Relaxed structures: AlPSe3

In AlPSe3, a fraction x of the Se atoms was replaced by S. Every composition used one cell of 10 atoms with 6 of these sites, and the atoms and the lattice relaxed.

Al2P2Se5S (Cm), relaxed in rVV10:
{"group": "Cm", "cell": {"a": 17.069, "b": 3.482, "c": 10.002, "beta": 119.77}, "sites": [["Al", "2a", 0.1607, 0, 0.4098], ["Al", "2a", 0.3376, 0.5, 0.5874], ["P", "2a", 0.0567, 0.5, 0.7578], ["P", "2a", 0.4419, 0, 0.2399], ["S", "2a", 0.3642, 0.5, 0.0852], ["Se", "2a", 0.0676, 0.5, 0.2031], ["Se", "2a", 0.1434, 0, 0.9277], ["Se", "2a", 0.2016, 0.5, 0.6145], ["Se", "2a", 0.2963, 0, 0.3815], ["Se", "2a", 0.4299, 0, 0.7929]]}

Al2P2Se5S (Cm), relaxed in HSE06+D3(BJ):
{"group": "Cm", "cell": {"a": 16.614, "b": 3.383, "c": 9.668, "beta": 119.14}, "sites": [["Al", "2a", 0.1618, 0, 0.4097], ["Al", "2a", 0.3365, 0.5, 0.5875], ["P", "2a", 0.0499, 0.5, 0.7496], ["P", "2a", 0.4486, 0, 0.2482], ["S", "2a", 0.3702, 0.5, 0.0949], ["Se", "2a", 0.0705, 0.5, 0.2011], ["Se", "2a", 0.1374, 0, 0.9172], ["Se", "2a", 0.1995, 0.5, 0.6155], ["Se", "2a", 0.2985, 0, 0.3808], ["Se", "2a", 0.427, 0, 0.7954]]}

AlPSeS2 (C2/m), relaxed in rVV10:
{"group": "C2/m", "cell": {"a": 16.624, "b": 3.372, "c": 9.796, "beta": 118.12}, "sites": [["Al", "4i", 0.164, 0, 0.4147], ["P", "4i", 0.0573, 0.5, 0.7529], ["S", "4i", 0.1363, 0, 0.9076], ["S", "4i", 0.2018, 0.5, 0.6042], ["Se", "4i", 0.0709, 0.5, 0.2048]]}

AlPSeS2 (C2/m), relaxed in HSE06+D3(BJ):
{"group": "C2/m", "cell": {"a": 16.06, "b": 3.287, "c": 9.585, "beta": 117.3}, "sites": [["Al", "4i", 0.1646, 0, 0.4112], ["P", "4i", 0.0501, 0.5, 0.7467], ["S", "4i", 0.1311, 0, 0.8967], ["S", "4i", 0.1961, 0.5, 0.5996], ["Se", "4i", 0.075, 0.5, 0.2004]]}

Al2P2SeS5 (Cm), relaxed in rVV10:
{"group": "Cm", "cell": {"a": 16.782, "b": 3.341, "c": 9.544, "beta": 119.38}, "sites": [["Al", "2a", 0.1602, 0, 0.4128], ["Al", "2a", 0.3344, 0.5, 0.5775], ["P", "2a", 0.0601, 0.5, 0.7532], ["P", "2a", 0.4459, 0, 0.2515], ["S", "2a", 0.0659, 0.5, 0.2173], ["S", "2a", 0.1393, 0, 0.9161], ["S", "2a", 0.2066, 0.5, 0.6122], ["S", "2a", 0.2878, 0, 0.378], ["S", "2a", 0.3672, 0.5, 0.0882], ["Se", "2a", 0.4325, 0, 0.7931]]}

Al2P2SeS5 (Cm), relaxed in HSE06+D3(BJ):
{"group": "Cm", "cell": {"a": 16.246, "b": 3.259, "c": 9.353, "beta": 118.68}, "sites": [["Al", "2a", 0.1657, 0, 0.4195], ["Al", "2a", 0.3392, 0.5, 0.5902], ["P", "2a", 0.0487, 0.5, 0.7445], ["P", "2a", 0.4455, 0, 0.2503], ["S", "2a", 0.1291, 0, 0.9036], ["S", "2a", 0.2069, 0.5, 0.6183], ["S", "2a", 0.2981, 0, 0.3914], ["S", "2a", 0.3651, 0.5, 0.0912], ["S", "2a", 0.4309, 0, 0.7881], ["Se", "2a", 0.0709, 0.5, 0.203]]}

AlPS3 (C2/m), relaxed in rVV10:
{"group": "C2/m", "cell": {"a": 16.681, "b": 3.309, "c": 9.417, "beta": 119.91}, "sites": [["Al", "4i", 0.1617, 0, 0.415], ["P", "4i", 0.0552, 0.5, 0.7518], ["S", "4i", 0.0661, 0.5, 0.2154], ["S", "4i", 0.1349, 0, 0.9193], ["S", "4i", 0.2101, 0.5, 0.6199]]}

AlPS3 (C2/m), relaxed in HSE06+D3(BJ):
{"group": "C2/m", "cell": {"a": 16.193, "b": 3.231, "c": 9.223, "beta": 119.37}, "sites": [["Al", "4i", 0.1621, 0, 0.413], ["P", "4i", 0.0507, 0.5, 0.7483], ["S", "4i", 0.0684, 0.5, 0.2109], ["S", "4i", 0.1317, 0, 0.9124], ["S", "4i", 0.2063, 0.5, 0.6176]]}
